Relaxed structures: ZrN

One point defect at a time was put into ZrN: N vacancy; Zr vacancy; B interstitial. The perfect cell has 32 atoms. Its lattice was held, and the atoms relaxed.

A neutral B interstitial in ZrN (Fm-3m), 32-atom cell, relaxed in r2SCAN (VASP):
{"group": "R3m", "cell": {"a": 12.976, "c": 7.946}, "sites": [["B", "3a", 0, 0, 0.4987], ["N", "3a", 0, 0, 0.3136], ["N", "9b", 0.0017, 0.5009, 0.5066], ["N", "9b", 0.0929, 0.1858, 0.1595], ["N", "9b", 0.1632, 0.0816, 0.8459], ["N", "18c", 0.0811, 0.4143, 0.1714], ["Zr", "3a", 0, 0, 0.0337], ["Zr", "9b", 0.0008, 0.5004, 0.0047], ["Zr", "9b", 0.0822, 0.1644, 0.6782], ["Zr", "9b", 0.1796, 0.0898, 0.3431], ["Zr", "18c", 0.0843, 0.4143, 0.6686]]}
